Crystal record: Ir5Pt (P4/mmm)

The starting structure is a calculated one from the Alexandria database (agm005545840).

How was it computed?
r2SCAN: meta-GGA DFT (our DFT code), gave the structure
HSE06: hybrid DFT (our DFT code), at the r2SCAN geometry
PBEsol: plane-wave DFT (our DFT code), relaxed for itself
PET-MAD-S 1.6: machine-learned potential, relaxed for itself

Computing times, on virtual CPUs of a shared AMD EPYC server
Method | k-points | One run
r2SCAN (our DFT code) | 14×14×3 | 42 s on 1 CPU
r2SCAN (VASP) | 14×14×3 | not given
PBEsol (our DFT code) | 14×14×3 | 23 s on 1 CPU
MS-PBEl (VASP) | 14×14×3 | not given
r2SCAN+SOC (our DFT code) | 14×14×3 | 81 s on 1 CPU
HSE06 (our DFT code) | 13×13×3 | 28 s on 6 CPUs
HISS (our DFT code) | 13×13×3 | 37 s on 6 CPUs
PET-MAD-S 1.6 | n/a | under 1 s on 1 CPU
One run is the wall time to compute the 6-atom cell from scratch, at fixed geometry with those k-points, plus any analysis of its bands, orbitals and charges, which differs between methods.

HSE06 tends to make a metal's bands too wide and its moments too large, so a GGA is often nearer to measurement. The density of states is a broadened average over interpolated bands, and can be 20% or more from the value at the Fermi level itself.

Where are the atoms?
The crystal is tetragonal (P4/mmm). Its primitive cell in extended XYZ format, in Å:
6
Lattice="2.7257 0 0 0 2.7257 0 0 0 11.6193" pbc="T T T"
Ir 0 0 0
Ir 0 0 3.798
Ir 0 0 7.821
Ir 1.363 1.363 1.932
Ir 1.363 1.363 9.687
Pt 1.363 1.363 5.81

What does the calculation predict?
Formation energy (eV/atom): r2SCAN gives 0.034, PBEsol gives 0.030, PET-MAD-S 1.6 gives 0.027
Volume per atom (Å³): r2SCAN gives 14.39, PBEsol gives 14.22, PET-MAD-S 1.6 gives 14.44
Bulk modulus (GPa): PBEsol gives 367, PET-MAD-S 1.6 gives 271
Density of states at E_F (states/eV per atom): r2SCAN gives 0.98, HSE06 gives 0.78, PBEsol gives 1.00
Shear modulus (GPa): PBEsol gives 200, PET-MAD-S 1.6 gives 161
Debye temperature from elasticity (K): PBEsol gives 408, PET-MAD-S 1.6 gives 366
Highest phonon at Γ (cm⁻¹): PBEsol gives 197, PET-MAD-S 1.6 gives 191

It has no band gap in r2SCAN, and the states at the Fermi level are mainly Ir d. It has none in HSE06 or HISS either.

What is known of its stability?
At 0 K, PBEsol finds no imaginary vibration at the zone centre. In r2SCAN it is unstable against its elements.